Relaxed structures: KAlSiO4

In KAlSiO4, one Al atom in 4 was replaced by Ge or Pb. All runs used one cell of 28 atoms, in which the atoms and the lattice relaxed.

Ge substituting for Al in KAlSiO4 (I-4), 1 in 4, spin-polarized, relaxed in HSE06 (VASP):
{"group": "I-4", "cell": {"a": 7.574, "c": 15.423}, "sites": [["Al", "2a", 0, 0, 0], ["Al", "2c", 0, 0.5, 0.25], ["Al", "2d", 0, 0.5, 0.75], ["Ge", "2b", 0, 0, 0.5], ["K", "4e", 0, 0, 0.2585], ["K", "4f", 0, 0.5, 0.5055], ["O", "8g", 0.0819, 0.6766, 0.1888], ["O", "8g", 0.0848, 0.1832, 0.4264], ["O", "8g", 0.0979, 0.1628, 0.9363], ["O", "8g", 0.1041, 0.6596, 0.6856], ["Si", "8g", 0.2389, 0.7531, 0.1284]]}

Ge substituting for Al in KAlSiO4 (I-4), 1 in 4, spin-polarized, relaxed in PBEsol (VASP):
{"group": "I-4", "cell": {"a": 7.556, "c": 15.396}, "sites": [["Al", "2a", 0, 0, 0], ["Al", "2c", 0, 0.5, 0.25], ["Al", "2d", 0, 0.5, 0.75], ["Ge", "2b", 0, 0, 0.5], ["K", "4e", 0, 0, 0.259], ["K", "4f", 0, 0.5, 0.5067], ["O", "8g", 0.0782, 0.6804, 0.189], ["O", "8g", 0.0785, 0.1881, 0.4264], ["O", "8g", 0.0943, 0.1673, 0.9366], ["O", "8g", 0.0987, 0.6646, 0.6853], ["Si", "8g", 0.2393, 0.7522, 0.1282]]}

Ge substituting for Al in KAlSiO4 (I-4), 1 in 4, spin-polarized, relaxed in r2SCAN (VASP):
{"group": "I-4", "cell": {"a": 7.548, "c": 15.386}, "sites": [["Al", "2a", 0, 0, 0], ["Al", "2c", 0, 0.5, 0.25], ["Al", "2d", 0, 0.5, 0.75], ["Ge", "2b", 0, 0, 0.5], ["K", "4e", 0, 0, 0.2587], ["K", "4f", 0, 0.5, 0.5061], ["O", "8g", 0.0792, 0.6785, 0.1887], ["O", "8g", 0.0807, 0.1856, 0.4257], ["O", "8g", 0.0971, 0.1647, 0.9367], ["O", "8g", 0.1022, 0.6617, 0.6855], ["Si", "8g", 0.2387, 0.7523, 0.1284]]}

Pb substituting for Al in KAlSiO4 (I-4), 1 in 4, spin-polarized, relaxed in HSE06 (VASP):
{"group": "I-4", "cell": {"a": 7.574, "c": 15.844}, "sites": [["Al", "2a", 0, 0, 0], ["Al", "2c", 0, 0.5, 0.25], ["Al", "2d", 0, 0.5, 0.75], ["K", "4e", 0, 0, 0.2661], ["K", "4f", 0, 0.5, 0.5092], ["O", "8g", 0.064, 0.689, 0.1928], ["O", "8g", 0.0759, 0.2055, 0.4127], ["O", "8g", 0.105, 0.1576, 0.9375], ["O", "8g", 0.1182, 0.6503, 0.6867], ["Pb", "2b", 0, 0, 0.5], ["Si", "8g", 0.2239, 0.7563, 0.1331]]}

Pb substituting for Al in KAlSiO4 (I-4), 1 in 4, spin-polarized, relaxed in PBEsol (VASP):
{"group": "I-4", "cell": {"a": 7.549, "c": 15.844}, "sites": [["Al", "2a", 0, 0, 0], ["Al", "2c", 0, 0.5, 0.25], ["Al", "2d", 0, 0.5, 0.75], ["K", "4e", 0, 0, 0.2675], ["K", "4f", 0, 0.5, 0.5108], ["O", "8g", 0.06, 0.6926, 0.1931], ["O", "8g", 0.0687, 0.2116, 0.4118], ["O", "8g", 0.1028, 0.1618, 0.938], ["O", "8g", 0.1134, 0.6553, 0.6864], ["Pb", "2b", 0, 0, 0.5], ["Si", "8g", 0.2239, 0.755, 0.133]]}

Pb substituting for Al in KAlSiO4 (I-4), 1 in 4, spin-polarized, relaxed in r2SCAN (VASP):
{"group": "I-4", "cell": {"a": 7.536, "c": 15.854}, "sites": [["Al", "2a", 0, 0, 0], ["Al", "2c", 0, 0.5, 0.25], ["Al", "2d", 0, 0.5, 0.75], ["K", "4e", 0, 0, 0.2669], ["K", "4f", 0, 0.5, 0.5104], ["O", "8g", 0.0598, 0.6911, 0.1928], ["O", "8g", 0.0703, 0.2092, 0.4108], ["O", "8g", 0.1061, 0.159, 0.9382], ["O", "8g", 0.1176, 0.6519, 0.6867], ["Pb", "2b", 0, 0, 0.5], ["Si", "8g", 0.2227, 0.755, 0.1332]]}
